Relaxed structures: BN

Films of BN with (10-10) faces were cut to different thicknesses. Each has the bulk's composition, and bare surfaces. The in-plane lattice was held at the bulk's, and all atoms relaxed.

The (10-10) surface of BN (P63mc), 4.4 Å film, relaxed in PBEsol (VASP):
8
Lattice="2.5425 0 0 0 4.2053 0 0 0 15.9358" pbc="T T F"
N 0 0.605 5.985
B 0 2.023 5.985
N 1.271 2.708 5.985
B 1.271 4.126 5.985
N 1.271 0.605 9.951
B 1.271 2.023 9.95
N 0 2.708 9.951
B 0 4.126 9.95

The (10-10) surface of BN (P63mc), 6.6 Å film, relaxed in PBEsol (VASP):
12
Lattice="2.5425 0 0 0 4.2053 0 0 0 18.1377" pbc="T T F"
N 0 0.537 5.077
B 0 1.955 5.079
N 1.271 2.64 5.08
B 1.271 4.058 5.079
B 0 0.056 9.069
N 1.271 0.74 9.07
B 1.271 2.159 9.069
N 0 2.843 9.068
N 0 0.537 13.057
B 0 1.955 13.059
N 1.271 2.64 13.061
B 1.271 4.058 13.058
